Relaxed structures: WS3

Biaxial strain was applied to WS3 in the (001) plane. Positive strain is tensile. The atoms and the rest of the lattice relaxed, so that the only stress is the imposed one.

WS3 (Pm-3m), +1.5% biaxial strain in the (001) plane, relaxed in r2SCAN (VASP):
{"group": "P4/mmm", "cell": {"a": 4.736, "c": 4.638}, "sites": [["S", "1b", 0, 0, 0.5], ["S", "2f", 0, 0.5, 0], ["W", "1a", 0, 0, 0]]}

WS3 (Pm-3m), +1.5% biaxial strain in the (001) plane, relaxed in PBEsol (Quantum ESPRESSO):
{"group": "P4/mmm", "cell": {"a": 4.712, "c": 4.617}, "sites": [["S", "1b", 0, 0, 0.5], ["S", "2f", 0, 0.5, 0], ["W", "1a", 0, 0, 0]]}

WS3 (Pm-3m), +1.5% biaxial strain in the (001) plane, relaxed in optB88-vdW (CP2K):
{"group": "P4/mmm", "cell": {"a": 4.757, "c": 4.659}, "sites": [["S", "1b", 0, 0, 0.5], ["S", "2f", 0, 0.5, 0], ["W", "1a", 0, 0, 0]]}

WS3 (Pm-3m), +3% biaxial strain in the (001) plane, relaxed in r2SCAN (VASP):
{"group": "P4/mmm", "cell": {"a": 4.806, "c": 4.613}, "sites": [["S", "1b", 0, 0, 0.5], ["S", "2f", 0, 0.5, 0], ["W", "1a", 0, 0, 0]]}

WS3 (Pm-3m), +3% biaxial strain in the (001) plane, relaxed in PBEsol (Quantum ESPRESSO):
{"group": "P4/mmm", "cell": {"a": 4.782, "c": 4.595}, "sites": [["S", "1b", 0, 0, 0.5], ["S", "2f", 0, 0.5, 0], ["W", "1a", 0, 0, 0]]}

WS3 (Pm-3m), +3% biaxial strain in the (001) plane, relaxed in optB88-vdW (CP2K):
{"group": "P4/mmm", "cell": {"a": 4.827, "c": 4.634}, "sites": [["S", "1b", 0, 0, 0.5], ["S", "2f", 0, 0.5, 0], ["W", "1a", 0, 0, 0]]}

WS3 (Pm-3m), +4.5% biaxial strain in the (001) plane, relaxed in r2SCAN (VASP):
{"group": "P4/mmm", "cell": {"a": 4.876, "c": 4.591}, "sites": [["S", "1b", 0, 0, 0.5], ["S", "2f", 0, 0.5, 0], ["W", "1a", 0, 0, 0]]}

WS3 (Pm-3m), +4.5% biaxial strain in the (001) plane, relaxed in PBEsol (Quantum ESPRESSO):
{"group": "P4/mmm", "cell": {"a": 4.852, "c": 4.575}, "sites": [["S", "1b", 0, 0, 0.5], ["S", "2f", 0, 0.5, 0], ["W", "1a", 0, 0, 0]]}

WS3 (Pm-3m), +4.5% biaxial strain in the (001) plane, relaxed in LDA (GPAW):
{"group": "P4/mmm", "cell": {"a": 4.817, "c": 4.539}, "sites": [["S", "1b", 0, 0, 0.5], ["S", "2f", 0, 0.5, 0], ["W", "1a", 0, 0, 0]]}

WS3 (Pm-3m), +4.5% biaxial strain in the (001) plane, relaxed in optB88-vdW (CP2K):
{"group": "P4/mmm", "cell": {"a": 4.897, "c": 4.613}, "sites": [["S", "1b", 0, 0, 0.5], ["S", "2f", 0, 0.5, 0], ["W", "1a", 0, 0, 0]]}

WS3 (Pm-3m), +4.5% biaxial strain in the (001) plane, other dimensions held, relaxed in r2SCAN (VASP):
{"group": "P4/mmm", "cell": {"a": 4.876, "c": 4.666}, "sites": [["S", "1b", 0, 0, 0.5], ["S", "2f", 0, 0.5, 0], ["W", "1a", 0, 0, 0]]}

WS3 (Pm-3m), +4.5% biaxial strain in the (001) plane, other dimensions held, relaxed in PBEsol (Quantum ESPRESSO):
{"group": "P4/mmm", "cell": {"a": 4.852, "c": 4.643}, "sites": [["S", "1b", 0, 0, 0.5], ["S", "2f", 0, 0.5, 0], ["W", "1a", 0, 0, 0]]}

WS3 (Pm-3m), +4.5% biaxial strain in the (001) plane, other dimensions held, relaxed in optB88-vdW (CP2K):
{"group": "P4/mmm", "cell": {"a": 4.897, "c": 4.687}, "sites": [["S", "1b", 0, 0, 0.5], ["S", "2f", 0, 0.5, 0], ["W", "1a", 0, 0, 0]]}
